Relaxed structures: La2NiGe3

In La2NiGe3, every Ge atom was replaced by Cu, Ga or Sn. Each began in the structure of La2NiGe3, and the atoms and the lattice relaxed within its symmetry.

La2NiGe3 (Pmm2), relaxed in PBEsol (our DFT code):
{"group": "Pmm2", "cell": {"a": 4.223, "b": 4.261, "c": 7.176}, "sites": [["Ge", "1b", 0, 0.5, 0.6413], ["Ge", "1d", 0.5, 0.5, 0.1837], ["Ge", "1d", 0.5, 0.5, 0.8342], ["La", "1a", 0, 0, 0.0006], ["La", "1c", 0.5, 0, 0.4975], ["Ni", "1b", 0, 0.5, 0.3181]]}

La2NiGe3 (Pmm2), relaxed in LDA (Quantum ESPRESSO):
{"group": "Pmm2", "cell": {"a": 4.184, "b": 4.228, "c": 7.113}, "sites": [["Ge", "1b", 0, 0.5, 0.6412], ["Ge", "1d", 0.5, 0.5, 0.1836], ["Ge", "1d", 0.5, 0.5, 0.8343], ["La", "1a", 0, 0, 0.0012], ["La", "1c", 0.5, 0, 0.4971], ["Ni", "1b", 0, 0.5, 0.3181]]}

La2NiGe3 (Pmm2), relaxed in BEEF-vdW (VASP):
{"group": "Pmm2", "cell": {"a": 4.316, "b": 4.325, "c": 7.301}, "sites": [["Ge", "1b", 0, 0.5, 0.6424], ["Ge", "1d", 0.5, 0.5, 0.1832], ["Ge", "1d", 0.5, 0.5, 0.8338], ["La", "1a", 0, 0, 0.0001], ["La", "1c", 0.5, 0, 0.4984], ["Ni", "1b", 0, 0.5, 0.3176]]}

La2NiGe3 (Pmm2), relaxed in r2SCAN+rVV10 (our DFT code):
{"group": "Pmm2", "cell": {"a": 4.236, "b": 4.335, "c": 7.195}, "sites": [["Ge", "1b", 0, 0.5, 0.6406], ["Ge", "1d", 0.5, 0.5, 0.184], ["Ge", "1d", 0.5, 0.5, 0.834], ["La", "1a", 0, 0, 0.0008], ["La", "1c", 0.5, 0, 0.4979], ["Ni", "1b", 0, 0.5, 0.3182]]}

La2NiGe3 (Pmm2), relaxed in HSE06 (our DFT code):
{"group": "Pmm2", "cell": {"a": 4.236, "b": 4.334, "c": 7.227}, "sites": [["Ge", "1b", 0, 0.5, 0.6397], ["Ge", "1d", 0.5, 0.5, 0.1843], ["Ge", "1d", 0.5, 0.5, 0.8354], ["La", "1a", 0, 0, 0.9991], ["La", "1c", 0.5, 0, 0.4986], ["Ni", "1b", 0, 0.5, 0.3185]]}

La2NiGe3 (Pmm2), relaxed in HSEsol (our DFT code):
{"group": "Pmm2", "cell": {"a": 4.195, "b": 4.29, "c": 7.165}, "sites": [["Ge", "1b", 0, 0.5, 0.6399], ["Ge", "1d", 0.5, 0.5, 0.1839], ["Ge", "1d", 0.5, 0.5, 0.8353], ["La", "1a", 0, 0, 0.9995], ["La", "1c", 0.5, 0, 0.4981], ["Ni", "1b", 0, 0.5, 0.3188]]}

La2NiCu3 (Pmm2), relaxed in r2SCAN (our DFT code):
{"group": "Pmm2", "cell": {"a": 3.887, "b": 4.267, "c": 7.313}, "sites": [["Cu", "1c", 0.5, 0, 0.34], ["Cu", "1d", 0.5, 0.5, 0.1712], ["Cu", "1d", 0.5, 0.5, 0.835], ["La", "1a", 0, 0, 0.9927], ["La", "1b", 0, 0.5, 0.5118], ["Ni", "1c", 0.5, 0, 0.6738]]}

La2NiCu3 (Pmm2), relaxed in PBEsol (our DFT code):
{"group": "Pmm2", "cell": {"a": 3.792, "b": 4.23, "c": 7.275}, "sites": [["Cu", "1c", 0.5, 0, 0.3394], ["Cu", "1d", 0.5, 0.5, 0.1713], ["Cu", "1d", 0.5, 0.5, 0.8358], ["La", "1a", 0, 0, 0.9928], ["La", "1b", 0, 0.5, 0.5123], ["Ni", "1c", 0.5, 0, 0.6729]]}

La2NiCu3 (Pmm2), relaxed in LDA (Quantum ESPRESSO):
{"group": "Pmm2", "cell": {"a": 3.751, "b": 4.17, "c": 7.184}, "sites": [["Cu", "1c", 0.5, 0, 0.3392], ["Cu", "1d", 0.5, 0.5, 0.1713], ["Cu", "1d", 0.5, 0.5, 0.8361], ["La", "1a", 0, 0, 0.9934], ["La", "1b", 0, 0.5, 0.512], ["Ni", "1c", 0.5, 0, 0.6725]]}

La2NiCu3 (Pmm2), relaxed in BEEF-vdW (VASP):
{"group": "Pmm2", "cell": {"a": 3.858, "b": 4.36, "c": 7.499}, "sites": [["Cu", "1c", 0.5, 0, 0.3396], ["Cu", "1d", 0.5, 0.5, 0.1716], ["Cu", "1d", 0.5, 0.5, 0.8362], ["La", "1a", 0, 0, 0.9906], ["La", "1b", 0, 0.5, 0.5132], ["Ni", "1c", 0.5, 0, 0.6733]]}

La2NiCu3 (Pmm2), relaxed in r2SCAN+rVV10 (our DFT code):
{"group": "Pmm2", "cell": {"a": 3.856, "b": 4.245, "c": 7.295}, "sites": [["Cu", "1c", 0.5, 0, 0.3399], ["Cu", "1d", 0.5, 0.5, 0.1711], ["Cu", "1d", 0.5, 0.5, 0.8353], ["La", "1a", 0, 0, 0.9932], ["La", "1b", 0, 0.5, 0.5118], ["Ni", "1c", 0.5, 0, 0.6732]]}

La2NiCu3 (Pmm2), relaxed in HSE06 (our DFT code):
{"group": "Pmm2", "cell": {"a": 3.878, "b": 4.341, "c": 7.361}, "sites": [["Cu", "1c", 0.5, 0, 0.3398], ["Cu", "1d", 0.5, 0.5, 0.1713], ["Cu", "1d", 0.5, 0.5, 0.8349], ["La", "1a", 0, 0, 0.989], ["La", "1b", 0, 0.5, 0.5136], ["Ni", "1c", 0.5, 0, 0.6759]]}

La2NiCu3 (Pmm2), relaxed in HSEsol (our DFT code):
{"group": "Pmm2", "cell": {"a": 3.821, "b": 4.284, "c": 7.268}, "sites": [["Cu", "1c", 0.5, 0, 0.3395], ["Cu", "1d", 0.5, 0.5, 0.1713], ["Cu", "1d", 0.5, 0.5, 0.8351], ["La", "1a", 0, 0, 0.9898], ["La", "1b", 0, 0.5, 0.5132], ["Ni", "1c", 0.5, 0, 0.6756]]}

La2NiGa3 (Pmm2), unstable to distortion according to a learned potential, relaxed in PBEsol (our DFT code):
{"group": "Pmm2", "cell": {"a": 3.891, "b": 4.362, "c": 7.633}, "sites": [["Ga", "1c", 0.5, 0, 0.3474], ["Ga", "1d", 0.5, 0.5, 0.1697], ["Ga", "1d", 0.5, 0.5, 0.8311], ["La", "1a", 0, 0, 0.9853], ["La", "1b", 0, 0.5, 0.5181], ["Ni", "1c", 0.5, 0, 0.6729]]}

La2NiGa3 (Pmm2), unstable to distortion according to a learned potential, relaxed in BEEF-vdW (VASP):
{"group": "Pmm2", "cell": {"a": 3.963, "b": 4.455, "c": 7.801}, "sites": [["Ga", "1c", 0.5, 0, 0.3478], ["Ga", "1d", 0.5, 0.5, 0.1695], ["Ga", "1d", 0.5, 0.5, 0.8309], ["La", "1a", 0, 0, 0.9857], ["La", "1b", 0, 0.5, 0.5173], ["Ni", "1c", 0.5, 0, 0.6733]]}

La2NiGa3 (Pmm2), unstable to distortion according to a learned potential, relaxed in r2SCAN+rVV10 (our DFT code):
{"group": "Pmm2", "cell": {"a": 4.044, "b": 4.338, "c": 7.616}, "sites": [["Ga", "1c", 0.5, 0, 0.3472], ["Ga", "1d", 0.5, 0.5, 0.169], ["Ga", "1d", 0.5, 0.5, 0.8316], ["La", "1a", 0, 0, 0.9883], ["La", "1b", 0, 0.5, 0.5161], ["Ni", "1c", 0.5, 0, 0.6723]]}

La2NiGa3 (Pmm2), unstable to distortion according to a learned potential, relaxed in HSE06 (our DFT code):
{"group": "Pmm2", "cell": {"a": 3.978, "b": 4.393, "c": 7.731}, "sites": [["Ga", "1c", 0.5, 0, 0.3468], ["Ga", "1d", 0.5, 0.5, 0.1689], ["Ga", "1d", 0.5, 0.5, 0.8318], ["La", "1a", 0, 0, 0.9879], ["La", "1b", 0, 0.5, 0.5178], ["Ni", "1c", 0.5, 0, 0.6713]]}

La2NiGa3 (Pmm2), unstable to distortion according to a learned potential, relaxed in HSEsol (our DFT code):
{"group": "Pmm2", "cell": {"a": 3.919, "b": 4.355, "c": 7.655}, "sites": [["Ga", "1c", 0.5, 0, 0.3464], ["Ga", "1d", 0.5, 0.5, 0.1692], ["Ga", "1d", 0.5, 0.5, 0.8323], ["La", "1a", 0, 0, 0.987], ["La", "1b", 0, 0.5, 0.5184], ["Ni", "1c", 0.5, 0, 0.6712]]}

La2NiSn3 (Pmm2), unstable to distortion according to a learned potential, relaxed in PBEsol (our DFT code):
{"group": "Pmm2", "cell": {"a": 4.348, "b": 4.597, "c": 7.811}, "sites": [["La", "1a", 0, 0, 0.9854], ["La", "1b", 0, 0.5, 0.5018], ["Ni", "1c", 0.5, 0, 0.6914], ["Sn", "1c", 0.5, 0, 0.3738], ["Sn", "1d", 0.5, 0.5, 0.1655], ["Sn", "1d", 0.5, 0.5, 0.8067]]}

La2NiSn3 (Pmm2), unstable to distortion according to a learned potential, relaxed in BEEF-vdW (VASP):
{"group": "Pmm2", "cell": {"a": 4.425, "b": 4.701, "c": 7.972}, "sites": [["La", "1a", 0, 0, 0.9851], ["La", "1b", 0, 0.5, 0.5012], ["Ni", "1c", 0.5, 0, 0.6926], ["Sn", "1c", 0.5, 0, 0.3737], ["Sn", "1d", 0.5, 0.5, 0.1654], ["Sn", "1d", 0.5, 0.5, 0.8065]]}

La2NiSn3 (Pmm2), unstable to distortion according to a learned potential, relaxed in r2SCAN+rVV10 (our DFT code):
{"group": "Pmm2", "cell": {"a": 4.445, "b": 4.607, "c": 7.833}, "sites": [["La", "1a", 0, 0, 0.9848], ["La", "1b", 0, 0.5, 0.501], ["Ni", "1c", 0.5, 0, 0.6919], ["Sn", "1c", 0.5, 0, 0.3752], ["Sn", "1d", 0.5, 0.5, 0.1658], ["Sn", "1d", 0.5, 0.5, 0.8059]]}

La2NiSn3 (Pmm2), unstable to distortion according to a learned potential, relaxed in HSE06 (our DFT code):
{"group": "Pmm2", "cell": {"a": 4.453, "b": 4.6, "c": 7.859}, "sites": [["La", "1a", 0, 0, 0.988], ["La", "1b", 0, 0.5, 0.5006], ["Ni", "1c", 0.5, 0, 0.6904], ["Sn", "1c", 0.5, 0, 0.3751], ["Sn", "1d", 0.5, 0.5, 0.1646], ["Sn", "1d", 0.5, 0.5, 0.8057]]}

La2NiSn3 (Pmm2), unstable to distortion according to a learned potential, relaxed in HSEsol (our DFT code):
{"group": "Pmm2", "cell": {"a": 4.396, "b": 4.557, "c": 7.79}, "sites": [["La", "1a", 0, 0, 0.9881], ["La", "1b", 0, 0.5, 0.5013], ["Ni", "1c", 0.5, 0, 0.6898], ["Sn", "1c", 0.5, 0, 0.3745], ["Sn", "1d", 0.5, 0.5, 0.1646], ["Sn", "1d", 0.5, 0.5, 0.8061]]}

La2NiSn3 (Pmm2), held on the lattice of La2NiGe3, relaxed in r2SCAN (our DFT code):
{"group": "Pmm2", "cell": {"a": 4.251, "b": 4.359, "c": 7.216}, "sites": [["La", "1a", 0, 0, 0.0095], ["La", "1c", 0.5, 0, 0.4979], ["Ni", "1b", 0, 0.5, 0.3094], ["Sn", "1b", 0, 0.5, 0.6291], ["Sn", "1d", 0.5, 0.5, 0.1933], ["Sn", "1d", 0.5, 0.5, 0.8363]]}

La2NiSn3 (Pmm2), held on the lattice of La2NiGe3, relaxed in PBEsol (our DFT code):
{"group": "Pmm2", "cell": {"a": 4.223, "b": 4.261, "c": 7.176}, "sites": [["La", "1a", 0, 0, 0.009], ["La", "1c", 0.5, 0, 0.4969], ["Ni", "1b", 0, 0.5, 0.3102], ["Sn", "1b", 0, 0.5, 0.6304], ["Sn", "1d", 0.5, 0.5, 0.1924], ["Sn", "1d", 0.5, 0.5, 0.8365]]}

La2NiSn3 (Pmm2), held on the lattice of La2NiGe3, relaxed in BEEF-vdW (VASP):
{"group": "Pmm2", "cell": {"a": 4.316, "b": 4.325, "c": 7.301}, "sites": [["La", "1a", 0, 0, 0.0089], ["La", "1c", 0.5, 0, 0.4982], ["Ni", "1b", 0, 0.5, 0.309], ["Sn", "1b", 0, 0.5, 0.63], ["Sn", "1d", 0.5, 0.5, 0.193], ["Sn", "1d", 0.5, 0.5, 0.8364]]}

La2NiSn3 (Pmm2), held on the lattice of La2NiGe3, relaxed in r2SCAN+rVV10 (our DFT code):
{"group": "Pmm2", "cell": {"a": 4.236, "b": 4.334, "c": 7.195}, "sites": [["La", "1a", 0, 0, 0.0094], ["La", "1c", 0.5, 0, 0.4975], ["Ni", "1b", 0, 0.5, 0.3098], ["Sn", "1b", 0, 0.5, 0.6294], ["Sn", "1d", 0.5, 0.5, 0.193], ["Sn", "1d", 0.5, 0.5, 0.8364]]}

La2NiSn3 (Pmm2), held on the lattice of La2NiGe3, relaxed in HSE06 (our DFT code):
{"group": "Pmm2", "cell": {"a": 4.236, "b": 4.334, "c": 7.227}, "sites": [["La", "1a", 0, 0, 0.007], ["La", "1c", 0.5, 0, 0.4978], ["Ni", "1b", 0, 0.5, 0.3109], ["Sn", "1b", 0, 0.5, 0.6293], ["Sn", "1d", 0.5, 0.5, 0.1932], ["Sn", "1d", 0.5, 0.5, 0.8372]]}

La2NiSn3 (Pmm2), held on the lattice of La2NiGe3, relaxed in HSEsol (our DFT code):
{"group": "Pmm2", "cell": {"a": 4.196, "b": 4.289, "c": 7.165}, "sites": [["La", "1a", 0, 0, 0.0072], ["La", "1c", 0.5, 0, 0.4973], ["Ni", "1b", 0, 0.5, 0.3113], ["Sn", "1b", 0, 0.5, 0.6297], ["Sn", "1d", 0.5, 0.5, 0.1929], ["Sn", "1d", 0.5, 0.5, 0.8371]]}
